Cubic Cs2NaGdF6 from first principles

The starting structure is that of Cs2NaScF6 (Fm-3m), with Sc replaced by Gd.

Method
VASP relaxed the atoms and the lattice in PBE+U, with PBE PAW potentials (F, Na_pv, Cs_sv, Gd), a 520 eV cutoff, Gaussian smearing of 0.05 eV, U = 6 eV on Gd f and 4×4×4 k-points along the computed cell's own vectors. The spins are collinear and spin–orbit coupling is left out, so no moment has an orbital part. An atom's moment is the part within a sphere round it, so the atoms' moments needn't add up to the cell's. In a test, a search of spin orders like the one below ended with antiparallel spins for three in four known antiferromagnets, and with parallel ones for seven in eight ferromagnets.

Computing times, on virtual CPUs of a shared server
Method | k-points | Work | Runs | Total CPU time
PBE+U (VASP) | 4×4×4 | 1 cell of 10 atoms, relaxed | 6 | 4.4 h
A total includes any relaxation, mostly from another method's geometry, and further runs for band edges, spin states, other properties or references, whose cells and meshes can differ.

The PBE+U formation energy is against the pure elements, each relaxed by the same method. It includes the fitted corrections of Wang et al. (2021) that the Materials Project uses: −0.462 eV for each F. In a test on known compounds, such values lay typically 0.05 eV per atom from measured enthalpies, and over 0.18 in one case of ten. It doesn't show whether the crystal is stable against other compounds.

Structure
The crystal is cubic (Fm-3m). Its 10-atom cell in POSCAR format:
Cs2NaGdF6
1.0
0 4.6335 4.6335
4.6335 0 4.6335
4.6335 4.6335 0
F Na Cs Gd
6 1 2 1
Direct
0.7583 0.2417 0.2417
0.2417 0.2417 0.7583
0.2417 0.7583 0.7583
0.2417 0.7583 0.2417
0.7583 0.2417 0.7583
0.7583 0.7583 0.2417
0.5 0.5 0.5
0.75 0.75 0.75
0.25 0.25 0.25
0 0 0

Spin moments in μB, in the same order of atoms:
PBE+U: −0.01 −0.01 −0.01 −0.01 −0.01 −0.01 0.00 0.00 0.00 6.83

Results
Property | Method and value
Net spin moment of the 10-atom cell | PBE+U gives 7.00 μB
Formation energy | PBE+U gives −3.575 eV/atom
Volume | PBE+U gives 19.90 Å³ per atom

In PBE+U the state given has parallel spins, and a gap at the computed k-points. Its spins started with sizes of 7 μB on Gd. The crystal was first relaxed from a start with parallel spins, and two other patterns of signs were then tried at that geometry. The first state is the one given. The nearest other had antiparallel spins that cancel, and lay within 1 meV per atom of Gd of it, above or below. So small a difference leaves the true order open. The relaxation kept the symmetry of the atoms and their starting spins. Any distortions of under 0.02 Å were then averaged out.

Experiment
The measured lattice constant a is 9.125 Å at 293 K (Schiffbauer, 2003), while PBE+U gives 9.267 Å.